Ta3Mn3Al2 (R3m)

Ta3Mn3Al2 was derived from V3Mn3Al2 (R3m) by replacing V by Ta.

How was it computed?
VASP relaxed the cell in PBE, with PBE PAW potentials (Al, Mn_pv, Ta_pv), a 500 eV cutoff, Gaussian smearing of 0.1 eV. That geometry also served for rSCAN (VASP). A copy was also relaxed with the machine-learned potential PET-OMat-S.

Computing times, on virtual CPUs of a shared server
Method | k-points | One run
PBE (VASP) | 10×10×10 | 4.5 min on 8 CPUs
rSCAN (VASP) | 10×10×10 | 8.1 min on 12 CPUs
PET-OMat-S | n/a | under 1 s on 1 CPU
One run is the wall time to compute the 8-atom cell from scratch, at fixed geometry with those k-points, plus any analysis of its bands, orbitals and charges, which differs between methods.

The density of states is a broadened average over interpolated bands, and can be 20% or more from the value at the Fermi level itself. The formation energy's elemental references include antiferromagnetic fcc Mn. The spins were started parallel, and another order may lie lower.

Where are the atoms?
Trigonal, R3m (No. 160, hexagonal axes), with a = 4.333 Å, c = 21.528 Å
Al 3a (0, 0, 0.8675), 3a (0, 0, 0.3792)
Ta 3a (0, 0, 0.6328), 3a (0, 0, 0.1198), 3a (0, 0, 0.2492)
Mn 3a (0, 0, 0.7505), 3a (0, 0, 0.9991), 3a (0, 0, 0.5016)

What does the calculation predict?
Property | Method and value
Formation energy (eV/atom) | PET-OMat-S gives −0.136
Spin moment per atom (μB) | rSCAN gives 0.80
Volume per atom (Å³) | PET-OMat-S gives 14.63
Bulk modulus (GPa) | PET-OMat-S gives 159
Density of states at E_F (states/eV per atom) | rSCAN gives 0.59

What is known of its stability?
At 0 K, PET-OMat-S finds a vibration that is very soft or unstable.